Relaxed structures: W3MoSe8

In W3MoSe8, one Se atom in 32 (site 2 of 4) was replaced by P or I. All runs used one cell of 48 atoms, in which the atoms and the lattice relaxed.

P substituting for Se (site 2 of 4) in W3MoSe8 (P-6m2), 1 in 32, relaxed in rVV10:
{"group": "P3m1", "cell": {"a": 6.712, "c": 26.166}, "sites": [["Mo", "1a", 0, 0, 0.9992], ["Mo", "3d", 0.0001, 0.5, 0.9992], ["P", "1a", 0, 0, 0.6899], ["Se", "1a", 0, 0, 0.1854], ["Se", "1a", 0, 0, 0.315], ["Se", "1a", 0, 0, 0.8144], ["Se", "1b", "1/3", "2/3", 0.0636], ["Se", "1b", "1/3", "2/3", 0.4373], ["Se", "1b", "1/3", "2/3", 0.5665], ["Se", "1b", "1/3", "2/3", 0.9347], ["Se", "3d", 0, 0.5, 0.315], ["Se", "3d", 0.0015, 0.5007, 0.8125], ["Se", "3d", 0.3317, 0.1658, 0.5667], ["Se", "3d", 0.3333, 0.1666, 0.0636], ["Se", "3d", 0.3336, 0.1668, 0.9347], ["Se", "3d", 0.3337, 0.1669, 0.4371], ["Se", "3d", 0.5, 0, 0.1854], ["Se", "3d", 0.5005, 0.0011, 0.6838], ["W", "1a", 0, 0, 0.5017], ["W", "1b", "1/3", "2/3", 0.2502], ["W", "1b", "1/3", "2/3", 0.7479], ["W", "3d", 0.3272, 0.1636, 0.7479], ["W", "3d", 0.3333, 0.1667, 0.2502], ["W", "3d", 0.5002, 0.0005, 0.502]]}

I substituting for Se (site 2 of 4) in W3MoSe8 (P-6m2), 1 in 32, relaxed in rVV10:
{"group": "P3m1", "cell": {"a": 6.712, "c": 26.512}, "sites": [["I", "1a", 0, 0, 0.6753], ["Mo", "1a", 0, 0, 0.0012], ["Mo", "3d", 0.0002, 0.5001, 0.0012], ["Se", "1a", 0, 0, 0.1853], ["Se", "1a", 0, 0, 0.3132], ["Se", "1a", 0, 0, 0.817], ["Se", "1b", "1/3", "2/3", 0.0649], ["Se", "1b", "1/3", "2/3", 0.4332], ["Se", "1b", "1/3", "2/3", 0.5619], ["Se", "1b", "1/3", "2/3", 0.9375], ["Se", "3d", 0, 0.5, 0.1853], ["Se", "3d", 0.0001, 0.5, 0.6891], ["Se", "3d", 0.333, 0.1665, 0.4336], ["Se", "3d", 0.3332, 0.1666, 0.9375], ["Se", "3d", 0.3333, 0.1667, 0.0648], ["Se", "3d", 0.3349, 0.1675, 0.5613], ["Se", "3d", 0.5, 0.0001, 0.3132], ["Se", "3d", 0.5009, 0.0018, 0.8173], ["W", "1a", 0, 0, 0.4977], ["W", "1b", "1/3", "2/3", 0.2493], ["W", "1b", "1/3", "2/3", 0.7531], ["W", "3d", 0.0014, 0.5007, 0.4974], ["W", "3d", 0.3333, 0.1666, 0.2493], ["W", "3d", 0.334, 0.167, 0.7534]]}
